Relaxed structures: ZnSiN2

Biaxial strain was applied to ZnSiN2 in the (11-20) plane. Positive strain is tensile. Indices refer to the conventional cell of the ordered crystal (R3m). The atoms and the rest of the lattice relaxed, so that the only stress is the imposed one.

ZnSiN2 (R3m), +1.5% biaxial strain in the (11-20) plane, relaxed in PBEsol (Quantum ESPRESSO):
{"group": "Cm", "cell": {"a": 5.372, "b": 3.028, "c": 5.534, "beta": 108.88}, "sites": [["N", "2a", 0.3651, 0.5, 0.6017], ["N", "2a", 0.3872, 0, 0.1612], ["Si", "2a", 0.4907, 0, 0.4782], ["Zn", "2a", 0.007, 0, 0.0089]]}

ZnSiN2 (R3m), +1.5% biaxial strain in the (11-20) plane, relaxed in PBE (CP2K):
{"group": "Cm", "cell": {"a": 5.432, "b": 3.065, "c": 5.624, "beta": 108.78}, "sites": [["N", "2a", 0.3656, 0.5, 0.5995], ["N", "2a", 0.3876, 0, 0.1637], ["Si", "2a", 0.4904, 0, 0.4762], ["Zn", "2a", 0.0064, 0, 0.0107]]}

ZnSiN2 (R3m), +3% biaxial strain in the (11-20) plane, relaxed in PBEsol (Quantum ESPRESSO):
{"group": "Cm", "cell": {"a": 5.451, "b": 3.005, "c": 5.616, "beta": 108.88}, "sites": [["N", "2a", 0.3634, 0.5, 0.5999], ["N", "2a", 0.3877, 0, 0.1627], ["Si", "2a", 0.4881, 0, 0.4765], ["Zn", "2a", 0.0109, 0, 0.011]]}

ZnSiN2 (R3m), +3% biaxial strain in the (11-20) plane, relaxed in PBE (CP2K):
{"group": "Cm", "cell": {"a": 5.513, "b": 3.041, "c": 5.707, "beta": 108.78}, "sites": [["N", "2a", 0.1115, 0.5, 0.8349], ["N", "2a", 0.1364, 0, 0.4024], ["Si", "2a", 0.0132, 0.5, 0.5255], ["Zn", "2a", 0.4888, 0.5, 0.9873]]}

ZnSiN2 (R3m), +4.5% biaxial strain in the (11-20) plane, relaxed in PBEsol (Quantum ESPRESSO):
{"group": "Cm", "cell": {"a": 5.531, "b": 2.987, "c": 5.698, "beta": 108.88}, "sites": [["N", "2a", 0.3621, 0.5, 0.5974], ["N", "2a", 0.3879, 0, 0.1639], ["Si", "2a", 0.4853, 0, 0.4746], ["Zn", "2a", 0.0146, 0, 0.0142]]}

ZnSiN2 (R3m), +4.5% biaxial strain in the (11-20) plane, relaxed in PBE (CP2K):
{"group": "Cm", "cell": {"a": 5.593, "b": 3.024, "c": 5.79, "beta": 108.78}, "sites": [["N", "2a", 0.3623, 0.5, 0.5943], ["N", "2a", 0.3888, 0, 0.1661], ["Si", "2a", 0.4834, 0, 0.4726], ["Zn", "2a", 0.0156, 0, 0.017]]}

ZnSiN2 (R3m), +4.5% biaxial strain in the (11-20) plane, other dimensions held, relaxed in PBEsol (Quantum ESPRESSO):
{"group": "Cm", "cell": {"a": 5.531, "b": 3.056, "c": 5.698, "beta": 108.88}, "sites": [["N", "2a", 0.1124, 0.5, 0.8373], ["N", "2a", 0.1369, 0, 0.4044], ["Si", "2a", 0.013, 0.5, 0.5255], ["Zn", "2a", 0.4877, 0.5, 0.9828]]}

ZnSiN2 (R3m), +4.5% biaxial strain in the (11-20) plane, other dimensions held, relaxed in PBE (CP2K):
{"group": "Cm", "cell": {"a": 5.593, "b": 3.09, "c": 5.79, "beta": 108.78}, "sites": [["N", "2a", 0.1116, 0.5, 0.8351], ["N", "2a", 0.1372, 0, 0.4075], ["Si", "2a", 0.0146, 0.5, 0.5276], ["Zn", "2a", 0.4865, 0.5, 0.9797]]}
